Relaxed structures: YVO3

Films of YVO3 with (100) faces were cut to different thicknesses. Each has the bulk's composition, and bare surfaces. The in-plane lattice was held at the bulk's, and all atoms relaxed.

YVO3 (Pnma), spin-polarized, relaxed in HSE06:
{"group": "Pnma", "cell": {"a": 5.656, "b": 7.522, "c": 5.26}, "sites": [["O", "4c", 0.0437, 0.75, 0.1133], ["O", "8d", 0.1893, 0.5567, 0.6958], ["V", "4a", 0, 0, 0], ["Y", "4c", 0.0701, 0.25, 0.4805]]}

The (100) surface of YVO3 (Pnma), 5.6 Å film, spin-polarized, relaxed in HSE06:
20
Lattice="7.5216 0 0 0 5.261 0 0 0 17.9888" pbc="T T F"
O 3.906 4.338 6.698
O 7.376 4.338 6.698
Y 1.88 5.116 7.338
O 5.641 2.061 7.368
V 3.856 2.727 7.643
V 7.426 2.727 7.643
O 1.88 3.062 7.861
Y 5.641 5.162 7.888
O 0.419 1.017 8.625
O 3.342 1.017 8.625
O 4.18 3.648 9.364
O 7.102 3.648 9.364
O 5.641 0.431 10.127
Y 1.88 2.531 10.101
V 0.095 0.097 10.346
V 3.665 0.097 10.346
O 1.88 4.691 10.621
Y 5.641 2.485 10.65
O 0.146 1.708 11.291
O 3.615 1.708 11.291

The (100) surface of YVO3 (Pnma), 5.6 Å film, spin-polarized, relaxed in PBEsol:
20
Lattice="7.5249 0 0 0 5.2017 0 0 0 17.9888" pbc="T T F"
O 3.911 4.262 6.675
O 7.377 4.262 6.675
Y 1.881 5.08 7.262
O 5.644 2.138 7.435
V 3.846 2.71 7.686
V 7.441 2.71 7.686
Y 5.644 5.125 7.845
O 1.881 3.036 7.896
O 0.391 0.944 8.599
O 3.371 0.944 8.599
O 4.154 3.544 9.39
O 7.134 3.544 9.39
O 5.644 0.435 10.093
Y 1.881 2.524 10.144
V 0.084 0.109 10.302
V 3.678 0.109 10.302
O 1.881 4.739 10.554
Y 5.644 2.48 10.727
O 0.148 1.661 11.314
O 3.614 1.661 11.314

The (100) surface of YVO3 (Pnma), 5.6 Å film, spin-polarized, relaxed in r2SCAN:
20
Lattice="7.526 0 0 0 5.2581 0 0 0 17.9888" pbc="T T F"
O 3.916 4.326 6.68
O 7.373 4.326 6.68
O 5.645 2.062 7.331
Y 1.882 5.134 7.304
V 3.863 2.728 7.632
V 7.426 2.728 7.632
O 1.882 3.075 7.867
Y 5.645 5.167 7.893
O 0.413 1.001 8.624
O 3.35 1.001 8.624
O 4.176 3.63 9.365
O 7.113 3.63 9.365
O 5.645 0.446 10.121
Y 1.882 2.538 10.096
V 0.1 0.099 10.357
V 3.663 0.099 10.357
Y 5.645 2.505 10.685
O 1.882 4.691 10.658
O 0.153 1.697 11.309
O 3.61 1.697 11.309

The (100) surface of YVO3 (Pnma), 8.4 Å film, spin-polarized, relaxed in HSE06:
30
Lattice="7.5216 0 0 0 5.261 0 0 0 20.7772" pbc="T T F"
O 3.921 4.437 6.711
O 7.361 4.437 6.711
O 5.641 2.123 7.255
Y 1.88 5.2 7.368
V 3.878 2.799 7.586
V 7.404 2.799 7.586
O 1.88 3.09 7.746
Y 5.641 0.032 7.904
O 0.413 1.09 8.66
O 3.348 1.09 8.66
O 4.185 3.662 9.336
O 7.097 3.662 9.336
Y 1.88 2.483 9.952
O 5.641 0.607 10.172
V 0 0 10.389
V 3.761 0 10.389
O 1.88 4.654 10.605
Y 5.641 2.778 10.826
O 0.424 1.599 11.441
O 3.337 1.599 11.441
O 4.174 4.171 12.118
O 7.109 4.171 12.118
Y 1.88 5.229 12.874
O 5.641 2.171 13.032
V 0.117 2.462 13.191
V 3.643 2.462 13.191
Y 5.641 0.061 13.409
O 1.88 3.138 13.522
O 0.161 0.824 14.066
O 3.6 0.824 14.066

The (100) surface of YVO3 (Pnma), 8.4 Å film, spin-polarized, relaxed in PBEsol:
30
Lattice="7.5249 0 0 0 5.2017 0 0 0 20.7772" pbc="T T F"
O 3.921 4.421 6.719
O 7.366 4.421 6.719
O 5.644 2.218 7.315
Y 1.881 5.19 7.341
V 3.862 2.791 7.627
V 7.425 2.791 7.627
O 1.881 3.027 7.684
Y 5.644 0.055 7.887
O 0.414 1.059 8.715
O 3.348 1.059 8.715
O 4.17 3.593 9.336
O 7.118 3.593 9.336
Y 1.881 2.457 9.942
O 5.644 0.589 10.17
V 0 0 10.389
V 3.762 0 10.389
O 1.881 4.612 10.607
Y 5.644 2.745 10.835
O 0.407 1.609 11.441
O 3.355 1.609 11.441
O 4.177 4.143 12.063
O 7.111 4.143 12.063
Y 1.881 5.147 12.891
O 5.644 2.175 13.093
V 0.1 2.411 13.151
V 3.663 2.411 13.151
Y 5.644 0.011 13.437
O 1.881 2.983 13.462
O 0.159 0.78 14.058
O 3.604 0.78 14.058

The (100) surface of YVO3 (Pnma), 8.4 Å film, spin-polarized, relaxed in r2SCAN:
30
Lattice="7.526 0 0 0 5.2581 0 0 0 20.7772" pbc="T T F"
O 3.934 4.444 6.688
O 7.355 4.444 6.688
O 5.645 2.143 7.224
Y 1.882 5.236 7.328
V 3.884 2.819 7.571
V 7.405 2.819 7.571
O 1.882 3.111 7.731
Y 5.645 0.056 7.902
O 0.41 1.09 8.652
O 3.353 1.09 8.652
O 4.179 3.65 9.334
O 7.11 3.65 9.334
Y 1.882 2.487 9.936
O 5.645 0.607 10.16
V 0 0 10.389
V 3.763 0 10.389
O 1.882 4.652 10.617
Y 5.645 2.771 10.841
O 0.416 1.608 11.444
O 3.347 1.608 11.444
O 4.173 4.168 12.126
O 7.116 4.168 12.126
Y 1.882 5.202 12.875
O 5.645 2.147 13.046
V 0.121 2.439 13.206
V 3.642 2.439 13.206
Y 5.645 0.022 13.449
O 1.882 3.115 13.553
O 0.171 0.815 14.089
O 3.592 0.815 14.089

The (100) surface of YVO3 (Pnma), 11.2 Å film, spin-polarized, relaxed in HSE06:
40
Lattice="7.5216 0 0 0 5.261 0 0 0 23.5657" pbc="T T F"
O 3.915 4.396 6.694
O 7.367 4.396 6.694
O 5.641 2.093 7.234
Y 1.88 5.159 7.36
V 3.875 2.759 7.581
V 7.407 2.759 7.581
O 1.88 3.054 7.745
Y 5.641 5.255 7.852
O 0.412 1.056 8.638
O 3.349 1.056 8.638
O 4.185 3.608 9.338
O 7.097 3.608 9.338
Y 1.88 2.449 9.956
O 5.641 0.577 10.093
V 3.78 5.236 10.354
V 7.503 5.236 10.354
O 1.88 4.636 10.548
Y 5.641 2.694 10.81
O 0.428 1.552 11.456
O 3.333 1.552 11.456
O 4.188 4.183 12.11
O 7.094 4.183 12.11
Y 1.88 0.064 12.755
O 5.641 2.006 13.017
V 0.019 2.605 13.211
V 3.742 2.605 13.211
O 1.88 3.208 13.473
Y 5.641 5.079 13.609
O 0.425 0.978 14.228
O 3.336 0.978 14.228
O 4.173 3.687 14.928
O 7.109 3.687 14.928
Y 1.88 2.625 15.714
O 5.641 0.423 15.821
V 0.114 0.128 15.985
V 3.646 0.128 15.985
Y 5.641 2.528 16.205
O 1.88 4.723 16.332
O 0.155 1.765 16.871
O 3.606 1.765 16.871

The (100) surface of YVO3 (Pnma), 11.2 Å film, spin-polarized, relaxed in PBEsol:
40
Lattice="7.5249 0 0 0 5.2017 0 0 0 23.5657" pbc="T T F"
O 3.91 4.374 6.724
O 7.378 4.374 6.724
O 5.644 2.19 7.318
Y 1.881 5.132 7.366
V 3.855 2.74 7.644
V 7.432 2.74 7.644
O 1.881 2.962 7.688
Y 5.644 0.011 7.838
O 0.413 1.017 8.721
O 3.35 1.017 8.721
O 4.161 3.517 9.363
O 7.126 3.517 9.363
Y 1.881 2.408 9.973
O 5.644 0.547 10.086
V 3.788 5.173 10.367
V 7.5 5.173 10.367
O 1.881 4.589 10.524
Y 5.644 2.644 10.84
O 0.416 1.548 11.498
O 3.346 1.548 11.498
O 4.178 4.148 12.068
O 7.109 4.148 12.068
Y 1.881 0.043 12.726
O 5.644 1.988 13.041
V 0.025 2.572 13.199
V 3.737 2.572 13.199
O 1.881 3.148 13.48
Y 5.644 5.009 13.593
O 0.399 0.916 14.203
O 3.364 0.916 14.203
O 4.175 3.618 14.845
O 7.112 3.618 14.845
Y 1.881 2.612 15.727
V 0.093 0.139 15.922
V 3.67 0.139 15.922
O 5.644 0.361 15.877
Y 5.644 2.531 16.2
O 1.881 4.791 16.248
O 0.147 1.773 16.841
O 3.615 1.773 16.841

The (100) surface of YVO3 (Pnma), 11.2 Å film, spin-polarized, relaxed in r2SCAN:
40
Lattice="7.526 0 0 0 5.2581 0 0 0 23.5657" pbc="T T F"
O 3.927 4.393 6.667
O 7.362 4.393 6.667
O 5.645 2.102 7.198
Y 1.882 5.184 7.319
V 3.881 2.769 7.561
V 7.408 2.769 7.561
O 1.882 3.061 7.722
Y 5.645 0.007 7.846
O 0.408 1.048 8.627
O 3.355 1.048 8.627
O 4.182 3.591 9.327
O 7.107 3.591 9.327
Y 1.882 2.446 9.939
O 5.645 0.571 10.084
V 3.784 5.226 10.349
V 7.505 5.226 10.349
O 1.882 4.627 10.546
Y 5.645 2.685 10.82
O 0.422 1.551 11.455
O 3.341 1.551 11.455
O 4.185 4.181 12.111
O 7.104 4.181 12.111
Y 1.882 0.056 12.746
O 5.645 1.998 13.019
V 0.021 2.597 13.217
V 3.742 2.597 13.217
O 1.882 3.2 13.482
Y 5.645 5.075 13.627
O 0.419 0.962 14.239
O 3.344 0.962 14.239
O 4.171 3.677 14.939
O 7.118 3.677 14.939
Y 1.882 2.636 15.72
O 5.645 0.432 15.844
V 0.118 0.14 16.004
V 3.645 0.14 16.004
Y 5.645 2.555 16.247
O 1.882 4.731 16.367
O 0.164 1.764 16.899
O 3.599 1.764 16.899
